Relaxed structures: Li2InAlSe4

In Li2InAlSe4, one Al atom in 4 was replaced by Si, Ga or Hg. All runs used one cell of 32 atoms, in which the atoms and the lattice relaxed.

Si substituting for Al in Li2InAlSe4 (I-4), 1 in 4, relaxed in PBEsol (GPAW):
{"group": "I-4", "cell": {"a": 8.361, "c": 22.545}, "sites": [["Al", "2a", 0, 0, 0], ["Al", "2c", 0, 0.5, 0.25], ["Al", "2d", 0, 0.5, 0.75], ["In", "8g", 0.2437, 0.7537, 0.8732], ["Li", "4e", 0, 0, 0.2519], ["Li", "4f", 0, 0.5, 0.0012], ["Li", "8g", 0.2474, 0.2487, 0.376], ["Se", "8g", 0.0011, 0.2388, 0.5589], ["Se", "8g", 0.0025, 0.2623, 0.3098], ["Se", "8g", 0.0047, 0.7618, 0.0592], ["Se", "8g", 0.0114, 0.2595, 0.8079], ["Si", "2b", 0, 0, 0.5]]}

Ga substituting for Al in Li2InAlSe4 (I-4), 1 in 4, relaxed in PBEsol (GPAW):
{"group": "I-4", "cell": {"a": 8.376, "c": 22.37}, "sites": [["Al", "2a", 0, 0, 0], ["Al", "2c", 0, 0.5, 0.25], ["Al", "2d", 0, 0.5, 0.75], ["Ga", "2b", 0, 0, 0.5], ["In", "8g", 0.2493, 0.7496, 0.8749], ["Li", "4e", 0, 0, 0.2501], ["Li", "4f", 0, 0.5, 0.0005], ["Li", "8g", 0.2486, 0.7492, 0.1254], ["Se", "8g", 0.0034, 0.2611, 0.3091], ["Se", "8g", 0.0037, 0.7613, 0.0593], ["Se", "8g", 0.0048, 0.2611, 0.8091], ["Se", "8g", 0.0054, 0.759, 0.5599]]}

Hg substituting for Al in Li2InAlSe4 (I-4), 1 in 4, spin-polarized, relaxed in PBEsol (GPAW):
{"group": "I-4", "cell": {"a": 8.291, "c": 23.056}, "sites": [["Al", "2a", 0, 0, 0], ["Al", "2c", 0, 0.5, 0.25], ["Al", "2d", 0, 0.5, 0.75], ["Hg", "2b", 0, 0, 0.5], ["In", "8g", 0.2397, 0.7508, 0.873], ["Li", "4e", 0, 0, 0.2552], ["Li", "4f", 0, 0.5, 0.0027], ["Li", "8g", 0.2435, 0.751, 0.1275], ["Se", "8g", 0.0001, 0.2638, 0.3103], ["Se", "8g", 0.0024, 0.7624, 0.0597], ["Se", "8g", 0.0078, 0.7401, 0.566], ["Se", "8g", 0.0093, 0.2547, 0.8053]]}
